Relaxed structures: Ni2Ag2Cu2Al9

One point defect at a time was put into Ni2Ag2Cu2Al9: Al vacancy (site 6 of 9); Ni vacancy (site 2 of 2). The perfect cell has 45 atoms. Its lattice was held, and the atoms relaxed.

Ni2Ag2Cu2Al9 (P3m1), relaxed in r2SCAN:
{"group": "P3m1", "cell": {"a": 4.173, "c": 15.1}, "sites": [["Ag", "1b", "1/3", "2/3", 0.9413], ["Ag", "1c", "2/3", "1/3", 0.0604], ["Al", "1a", 0, 0, 0.0025], ["Al", "1a", 0, 0, 0.3301], ["Al", "1a", 0, 0, 0.6481], ["Al", "1b", "1/3", "2/3", 0.1361], ["Al", "1b", "1/3", "2/3", 0.4548], ["Al", "1b", "1/3", "2/3", 0.7707], ["Al", "1c", "2/3", "1/3", 0.2304], ["Al", "1c", "2/3", "1/3", 0.5487], ["Al", "1c", "2/3", "1/3", 0.8702], ["Cu", "1c", "2/3", "1/3", 0.389], ["Cu", "1c", "2/3", "1/3", 0.7101], ["Ni", "1b", "1/3", "2/3", 0.2935], ["Ni", "1b", "1/3", "2/3", 0.614]]}

Ni2Ag2Cu2Al9 (P3m1), relaxed in PBEsol:
{"group": "P3m1", "cell": {"a": 4.165, "c": 15.072}, "sites": [["Ag", "1b", "1/3", "2/3", 0.942], ["Ag", "1c", "2/3", "1/3", 0.0597], ["Al", "1a", 0, 0, 0.0025], ["Al", "1a", 0, 0, 0.3304], ["Al", "1a", 0, 0, 0.6483], ["Al", "1b", "1/3", "2/3", 0.136], ["Al", "1b", "1/3", "2/3", 0.455], ["Al", "1b", "1/3", "2/3", 0.7713], ["Al", "1c", "2/3", "1/3", 0.2298], ["Al", "1c", "2/3", "1/3", 0.5483], ["Al", "1c", "2/3", "1/3", 0.8701], ["Cu", "1c", "2/3", "1/3", 0.3885], ["Cu", "1c", "2/3", "1/3", 0.7097], ["Ni", "1b", "1/3", "2/3", 0.2938], ["Ni", "1b", "1/3", "2/3", 0.6144]]}

A neutral Al vacancy (site 6 of 9) in Ni2Ag2Cu2Al9 (P3m1), 45-atom cell, relaxed in r2SCAN:
{"group": "P31m", "cell": {"a": 7.228, "c": 15.1}, "sites": [["Ag", "1a", 0, 0, 0.94], ["Ag", "2b", "1/3", "2/3", 0.9386], ["Ag", "3c", 0, 0.3319, 0.0584], ["Al", "1a", 0, 0, 0.1339], ["Al", "1a", 0, 0, 0.7689], ["Al", "2b", "1/3", "2/3", 0.1308], ["Al", "2b", "1/3", "2/3", 0.451], ["Al", "2b", "1/3", "2/3", 0.7679], ["Al", "3c", 0, 0.3151, 0.5401], ["Al", "3c", 0, 0.3316, 0.23], ["Al", "3c", 0, 0.3335, 0.8625], ["Al", "3c", 0, 0.6654, 0.9977], ["Al", "3c", 0, 0.6667, 0.6648], ["Al", "3c", 0, 0.6869, 0.3646], ["Cu", "1a", 0, 0, 0.2974], ["Cu", "1a", 0, 0, 0.6118], ["Cu", "2b", "1/3", "2/3", 0.2906], ["Cu", "2b", "1/3", "2/3", 0.6106], ["Ni", "3c", 0, 0.3344, 0.7043], ["Ni", "3c", 0, 0.3554, 0.3833]]}

A neutral Al vacancy (site 6 of 9) in Ni2Ag2Cu2Al9 (P3m1), 45-atom cell, relaxed in PBEsol:
{"group": "P31m", "cell": {"a": 7.214, "c": 15.072}, "sites": [["Ag", "1a", 0, 0, 0.9405], ["Ag", "2b", "1/3", "2/3", 0.9391], ["Ag", "3c", 0, 0.3321, 0.0576], ["Al", "1a", 0, 0, 0.1338], ["Al", "1a", 0, 0, 0.7692], ["Al", "2b", "1/3", "2/3", 0.1309], ["Al", "2b", "1/3", "2/3", 0.4515], ["Al", "2b", "1/3", "2/3", 0.7684], ["Al", "3c", 0, 0.3126, 0.5396], ["Al", "3c", 0, 0.3322, 0.2295], ["Al", "3c", 0, 0.3334, 0.8623], ["Al", "3c", 0, 0.6655, 0.9975], ["Al", "3c", 0, 0.6662, 0.6646], ["Al", "3c", 0, 0.689, 0.366], ["Cu", "1a", 0, 0, 0.2973], ["Cu", "1a", 0, 0, 0.6121], ["Cu", "2b", "1/3", "2/3", 0.2912], ["Cu", "2b", "1/3", "2/3", 0.611], ["Ni", "3c", 0, 0.3342, 0.7037], ["Ni", "3c", 0, 0.3565, 0.383]]}

A neutral Ni vacancy (site 2 of 2) in Ni2Ag2Cu2Al9 (P3m1), 45-atom cell, relaxed in r2SCAN:
{"group": "P31m", "cell": {"a": 7.228, "c": 15.1}, "sites": [["Ag", "1a", 0, 0, 0.0632], ["Ag", "2b", "1/3", "2/3", 0.0584], ["Ag", "3c", 0, 0.6665, 0.9394], ["Al", "1a", 0, 0, 0.2417], ["Al", "1a", 0, 0, 0.5385], ["Al", "1a", 0, 0, 0.8637], ["Al", "2b", "1/3", "2/3", 0.2284], ["Al", "2b", "1/3", "2/3", 0.5462], ["Al", "2b", "1/3", "2/3", 0.864], ["Al", "3c", 0, 0.3237, 0.3488], ["Al", "3c", 0, 0.3318, 0.9988], ["Al", "3c", 0, 0.3335, 0.6697], ["Al", "3c", 0, 0.6553, 0.4512], ["Al", "3c", 0, 0.6668, 0.7692], ["Al", "3c", 0, 0.6676, 0.1303], ["Cu", "3c", 0, 0.6633, 0.2901], ["Cu", "3c", 0, 0.668, 0.6103], ["Ni", "1a", 0, 0, 0.7051], ["Ni", "2b", "1/3", "2/3", 0.386], ["Ni", "2b", "1/3", "2/3", 0.7062]]}

A neutral Ni vacancy (site 2 of 2) in Ni2Ag2Cu2Al9 (P3m1), 45-atom cell, relaxed in PBEsol:
{"group": "P31m", "cell": {"a": 7.214, "c": 15.072}, "sites": [["Ag", "1a", 0, 0, 0.0627], ["Ag", "2b", "1/3", "2/3", 0.0576], ["Ag", "3c", 0, 0.6665, 0.94], ["Al", "1a", 0, 0, 0.2415], ["Al", "1a", 0, 0, 0.5373], ["Al", "1a", 0, 0, 0.8635], ["Al", "2b", "1/3", "2/3", 0.2278], ["Al", "2b", "1/3", "2/3", 0.5461], ["Al", "2b", "1/3", "2/3", 0.864], ["Al", "3c", 0, 0.322, 0.3494], ["Al", "3c", 0, 0.3317, 0.9986], ["Al", "3c", 0, 0.3336, 0.6693], ["Al", "3c", 0, 0.6546, 0.4515], ["Al", "3c", 0, 0.6667, 0.7697], ["Al", "3c", 0, 0.6678, 0.1304], ["Cu", "3c", 0, 0.6622, 0.2906], ["Cu", "3c", 0, 0.6684, 0.6108], ["Ni", "1a", 0, 0, 0.7044], ["Ni", "2b", "1/3", "2/3", 0.3855], ["Ni", "2b", "1/3", "2/3", 0.706]]}
